Relaxed structures: PdIn6

One point defect at a time was put into PdIn6: In vacancy (site 1 of 3); In vacancy (site 2 of 3). The perfect cell has 28 atoms. Its lattice was held, and the atoms relaxed.

PdIn6 (P4/mmm), relaxed in r2SCAN+SOC:
{"group": "P4/mmm", "cell": {"a": 4.526, "c": 8.371}, "sites": [["In", "1b", 0, 0, 0.5], ["In", "1d", 0.5, 0.5, 0.5], ["In", "4i", 0, 0.5, 0.1947], ["Pd", "1a", 0, 0, 0]]}

A neutral In vacancy (site 1 of 3) in PdIn6 (P4/mmm), 28-atom cell, relaxed in r2SCAN:
{"group": "I4/mmm", "cell": {"a": 9.066, "c": 16.73}, "sites": [["In", "2b", 0, 0, 0.5], ["In", "4c", 0, 0.5, 0], ["In", "8h", 0.2403, 0.2403, 0], ["In", "16n", 0, 0.2475, 0.3461], ["In", "16n", 0, 0.2509, 0.1484], ["Pd", "4d", 0, 0.5, 0.25], ["Pd", "4e", 0, 0, 0.2441]]}

A neutral In vacancy (site 1 of 3) in PdIn6 (P4/mmm), 28-atom cell, relaxed in PBEsol:
{"group": "I4/mmm", "cell": {"a": 9.027, "c": 16.488}, "sites": [["In", "2b", 0, 0, 0.5], ["In", "4c", 0, 0.5, 0], ["In", "8h", 0.2367, 0.2367, 0], ["In", "16n", 0, 0.2492, 0.3487], ["In", "16n", 0, 0.2493, 0.1503], ["Pd", "4d", 0, 0.5, 0.25], ["Pd", "4e", 0, 0, 0.248]]}

A neutral In vacancy (site 2 of 3) in PdIn6 (P4/mmm), 28-atom cell, relaxed in r2SCAN:
{"group": "I4/mmm", "cell": {"a": 9.066, "c": 16.73}, "sites": [["In", "2a", 0, 0, 0], ["In", "4c", 0, 0.5, 0], ["In", "8h", 0.2302, 0.2302, 0.5], ["In", "16n", 0, 0.246, 0.3486], ["In", "16n", 0, 0.2502, 0.1515], ["Pd", "8f", 0.25, 0.25, 0.25]]}

A neutral In vacancy (site 2 of 3) in PdIn6 (P4/mmm), 28-atom cell, relaxed in PBEsol:
{"group": "I4/mmm", "cell": {"a": 9.027, "c": 16.488}, "sites": [["In", "2a", 0, 0, 0], ["In", "4c", 0, 0.5, 0], ["In", "8h", 0.2297, 0.2297, 0.5], ["In", "16n", 0, 0.2465, 0.3482], ["In", "16n", 0, 0.2502, 0.1504], ["Pd", "8f", 0.25, 0.25, 0.25]]}

A neutral In vacancy (site 2 of 3) in PdIn6 (P4/mmm), 28-atom cell, relaxed in r2SCAN+SOC:
{"group": "I4/mmm", "cell": {"a": 9.053, "c": 16.742}, "sites": [["In", "2a", 0, 0, 0], ["In", "4c", 0, 0.5, 0], ["In", "8h", 0.23, 0.23, 0.5], ["In", "16n", 0, 0.2461, 0.3487], ["In", "16n", 0, 0.2501, 0.1515], ["Pd", "8f", 0.25, 0.25, 0.25]]}
